Relaxed structures: HgZn5Se6

One point defect at a time was put into HgZn5Se6: Zn vacancy (site 1 of 5); Hg-on-Zn antisite (site 1 of 5); Se vacancy (site 3 of 6). The perfect cell has 24 atoms. Its lattice was held, and the atoms relaxed.

HgZn5Se6 (P1), relaxed in r2SCAN+D3(BJ)-ATM:
24
Lattice="-0.0038 4.0264 6.6446 0.0038 4.0264 -6.6446 -10.5314 -2.0132 0.0061" pbc="T T T"
Se -2.349 4.027 -5.781
Hg -9.404 4.027 -3.368
Zn -5.764 2.013 -3.322
Zn -2.405 4.027 -3.322
Se -4.675 4.026 -2.451
Se -8.003 2.014 -2.414
Se -1.335 2.013 -2.448
Se -1.335 6.04 -2.448
Zn -4.674 0 0.018
Zn -8.134 2.013 0.009
Zn -1.226 2.013 0.002
Zn -4.674 4.026 0.018
Zn -8.134 6.04 0.009
Zn -1.226 6.04 0.002
Se -9.382 0 0.651
Se -9.382 4.027 0.651
Se -5.824 2.013 0.867
Se -2.353 4.027 0.863
Se -5.824 6.04 0.867
Zn -5.768 2.013 3.323
Hg -9.407 4.027 3.276
Zn -2.409 4.027 3.323
Se -8.007 2.014 4.23
Se -4.679 4.026 4.194

A neutral Zn vacancy (site 1 of 5) in HgZn5Se6 (P1), 24-atom cell, relaxed in r2SCAN:
23
Lattice="-0.0031 4.0444 6.6707 0.003 4.0444 -6.6706 -10.5758 -2.0221 0.0048" pbc="T T T"
Se -2.321 4.018 -5.819
Hg -9.581 4.051 -3.38
Zn -2.381 4.105 -3.386
Zn -5.792 2.019 -3.332
Se -1.347 2.017 -2.472
Se -8.067 2.03 -2.428
Se -4.688 4.037 -2.445
Se -1.37 6.062 -2.336
Zn -1.275 2.022 0.015
Zn -8.173 2.08 0.037
Zn -8.161 6.017 0.038
Zn -4.62 0.017 0.057
Zn -4.621 4.038 0.062
Se -9.406 0 0.649
Se -9.475 4.048 0.589
Se -5.843 2.024 0.883
Se -2.323 4.068 0.852
Se -5.825 6.071 0.87
Hg -9.465 4.052 3.164
Zn -2.385 3.967 3.282
Zn -5.794 2.014 3.355
Se -8.072 2.022 4.246
Se -4.694 4.045 4.223

A neutral Zn vacancy (site 1 of 5) in HgZn5Se6 (P1), 24-atom cell, relaxed in PBEsol:
23
Lattice="-0.0026 4.023 6.6265 0.0015 4.023 -6.6265 -10.5056 -2.0101 0.0033" pbc="T T T"
Se -2.284 3.964 -5.799
Hg -9.517 4.029 -3.357
Zn -2.355 4.092 -3.375
Zn -5.754 2.008 -3.313
Se -1.341 2.006 -2.459
Se -8.022 2.02 -2.411
Se -4.652 4.016 -2.432
Se -1.359 6.031 -2.289
Zn -1.285 2.012 0.022
Zn -8.127 2.077 0.046
Zn -8.119 5.979 0.046
Zn -4.582 0.018 0.058
Zn -4.579 4.017 0.062
Se -9.353 0.001 0.646
Se -9.455 4.028 0.581
Se -2.282 4.082 0.827
Se -5.801 2.016 0.873
Se -5.789 6.037 0.859
Hg -9.401 4.032 3.15
Zn -2.358 3.937 3.248
Zn -5.756 2.004 3.331
Se -8.028 2.013 4.218
Se -4.657 4.022 4.192

A neutral Zn vacancy (site 1 of 5) in HgZn5Se6 (P1), 24-atom cell, relaxed in r2SCAN+D3(BJ)-ATM:
23
Lattice="-0.0038 4.0264 6.6446 0.0038 4.0264 -6.6446 -10.5314 -2.0132 0.0061" pbc="T T T"
Se -2.298 3.986 -5.799
Hg -9.553 4.029 -3.366
Zn -2.367 4.09 -3.374
Zn -5.767 2.01 -3.321
Se -1.342 2.01 -2.457
Se -8.033 2.019 -2.419
Se -4.665 4.018 -2.434
Se -1.37 6.037 -2.306
Zn -1.273 2.014 0.023
Zn -8.139 2.073 0.037
Zn -8.13 5.987 0.038
Zn -4.595 0.014 0.058
Zn -4.592 4.019 0.065
Se -9.366 0.001 0.647
Se -9.457 4.03 0.577
Se -2.297 4.068 0.846
Se -5.816 2.015 0.878
Se -5.802 6.041 0.865
Hg -9.43 4.032 3.145
Zn -5.77 2.005 3.34
Zn -2.373 3.954 3.27
Se -8.04 2.012 4.227
Se -4.673 4.026 4.208

A neutral Hg-on-Zn antisite (site 1 of 5) in HgZn5Se6 (P1), 24-atom cell, relaxed in r2SCAN:
24
Lattice="-0.0031 4.0444 6.6707 0.003 4.0444 -6.6706 -10.5758 -2.0221 0.0048" pbc="T T T"
Hg -9.377 4.047 -3.461
Zn -5.787 2.021 -3.329
Zn -2.446 4.049 -3.327
Se -1.299 6.067 -2.624
Se -1.364 2.022 -2.473
Se -8.03 2.04 -2.42
Se -4.712 4.047 -2.448
Zn -4.721 0.014 0.011
Zn -8.149 2.013 0.004
Zn -1.249 2.022 -0.012
Zn -4.749 4.029 0.018
Zn -8.122 6.079 0.015
Hg -1.187 6.064 -0.004
Se -9.426 -0.002 0.593
Se -9.245 4.049 0.753
Se -2.448 0.102 0.9
Se -5.869 2.008 0.884
Se -2.461 3.941 0.894
Se -5.825 6.079 0.881
Zn -5.8 2.022 3.341
Zn -2.447 4.04 3.337
Hg -9.451 4.044 3.385
Se -4.713 4.041 4.217
Se -8.036 2.006 4.26

A neutral Hg-on-Zn antisite (site 1 of 5) in HgZn5Se6 (P1), 24-atom cell, relaxed in PBEsol:
24
Lattice="-0.0026 4.023 6.6265 0.0015 4.023 -6.6265 -10.5056 -2.0101 0.0033" pbc="T T T"
Hg -9.319 4.027 -3.444
Zn -5.748 2.011 -3.31
Zn -2.426 4.026 -3.304
Se -1.288 6.036 -2.605
Se -1.346 2.011 -2.462
Se -7.981 2.038 -2.405
Se -4.682 4.025 -2.433
Zn -4.692 0.015 0.01
Zn -8.1 2.008 0.009
Zn -1.239 2.012 -0.017
Zn -4.719 4.008 0.016
Zn -8.072 6.042 0.019
Hg -1.191 6.033 -0.003
Se -9.363 -0.002 0.585
Se -9.197 4.029 0.755
Se -2.432 0.103 0.892
Se -5.83 1.999 0.875
Se -2.445 3.92 0.886
Se -5.787 6.046 0.873
Zn -5.759 2.012 3.316
Zn -2.428 4.021 3.315
Hg -9.371 4.024 3.369
Se -7.985 1.989 4.231
Se -4.684 4.021 4.188

A neutral Hg-on-Zn antisite (site 1 of 5) in HgZn5Se6 (P1), 24-atom cell, relaxed in r2SCAN+D3(BJ)-ATM:
24
Lattice="-0.0038 4.0264 6.6446 0.0038 4.0264 -6.6446 -10.5314 -2.0132 0.0061" pbc="T T T"
Hg -9.336 4.029 -3.451
Zn -5.76 2.012 -3.316
Zn -2.436 4.031 -3.314
Se -1.292 6.04 -2.614
Se -1.361 2.013 -2.462
Se -7.994 2.032 -2.41
Se -4.693 4.029 -2.436
Zn -4.701 0.013 0.01
Zn -8.114 2.004 0.005
Zn -1.245 2.013 -0.011
Zn -4.731 4.012 0.017
Hg -1.179 6.037 -0.004
Zn -8.086 6.052 0.017
Se -9.389 -0.002 0.587
Se -9.204 4.032 0.754
Se -2.438 0.101 0.898
Se -5.844 1.998 0.881
Se -2.453 3.924 0.891
Se -5.8 6.053 0.88
Zn -5.774 2.013 3.326
Zn -2.437 4.022 3.323
Hg -9.416 4.026 3.375
Se -8.001 1.997 4.246
Se -4.694 4.023 4.202

A neutral Se vacancy (site 3 of 6) in HgZn5Se6 (P1), 24-atom cell, relaxed in r2SCAN:
23
Lattice="-0.0031 4.0444 6.6707 0.003 4.0444 -6.6706 -10.5758 -2.0221 0.0048" pbc="T T T"
Se -2.414 4.048 -5.829
Zn -5.503 2.009 -3.546
Zn -2.398 4.052 -3.32
Hg -9.083 0.668 -3.084
Hg -9.055 3.402 -3.073
Se -1.266 2.039 -2.511
Se -4.777 4.052 -2.512
Se -1.26 6.05 -2.504
Zn -8.294 6.069 -0.181
Zn -1.269 2.023 -0.062
Zn -1.279 6.066 -0.055
Zn -4.717 0.005 -0.024
Zn -4.722 4.032 -0.016
Zn -8.352 2.024 0.531
Se -9.478 -0.061 0.725
Se -9.481 4.11 0.724
Se -5.925 2.018 0.799
Se -2.412 4.04 0.837
Se -5.933 6.064 0.754
Zn -5.94 2.026 3.301
Zn -2.327 4.035 3.326
Se -8.248 2.029 4.05
Se -4.731 4.022 4.149

A neutral Se vacancy (site 3 of 6) in HgZn5Se6 (P1), 24-atom cell, relaxed in PBEsol:
23
Lattice="-0.0026 4.023 6.6265 0.0015 4.023 -6.6265 -10.5056 -2.0101 0.0033" pbc="T T T"
Se -2.395 4.006 -5.791
Zn -5.773 1.9 -3.426
Zn -2.413 3.918 -3.297
Hg -9.243 3.721 -3.249
Hg -8.665 0.962 -3.06
Se -1.114 2.022 -2.53
Se -4.775 3.922 -2.486
Se -1.325 5.978 -2.471
Zn -8.201 5.979 -0.205
Zn -1.294 1.998 -0.107
Zn -4.693 -0.05 -0.013
Zn -4.698 3.978 -0.005
Zn -1.239 6.013 -0.016
Zn -8.268 2.032 0.538
Se -9.405 -0.071 0.65
Se -5.86 1.963 0.825
Se -2.389 4.001 0.837
Se -9.406 4.095 0.768
Se -5.909 5.987 0.773
Zn -5.859 1.943 3.318
Zn -2.305 4.065 3.318
Se -8.17 2.118 4.005
Se -4.688 3.96 4.136

A neutral Se vacancy (site 3 of 6) in HgZn5Se6 (P1), 24-atom cell, relaxed in r2SCAN+D3(BJ)-ATM:
23
Lattice="-0.0038 4.0264 6.6446 0.0038 4.0264 -6.6446 -10.5314 -2.0132 0.0061" pbc="T T T"
Se -2.408 4.03 -5.807
Zn -5.518 1.999 -3.519
Zn -2.386 4.031 -3.309
Hg -9.01 0.658 -3.054
Hg -9.007 3.384 -3.055
Se -1.242 2.033 -2.506
Se -4.758 4.034 -2.502
Se -1.244 6.022 -2.497
Zn -8.263 6.041 -0.178
Zn -1.267 2.014 -0.065
Zn -1.273 6.04 -0.056
Zn -4.702 0.001 -0.025
Zn -4.706 4.018 -0.016
Zn -8.321 2.016 0.51
Se -9.443 -0.063 0.732
Se -9.445 4.093 0.732
Se -5.903 2.009 0.789
Se -2.404 4.023 0.832
Se -5.918 6.037 0.755
Zn -5.911 2.018 3.283
Zn -2.312 4.022 3.311
Se -8.213 2.022 4.034
Se -4.71 4.005 4.132
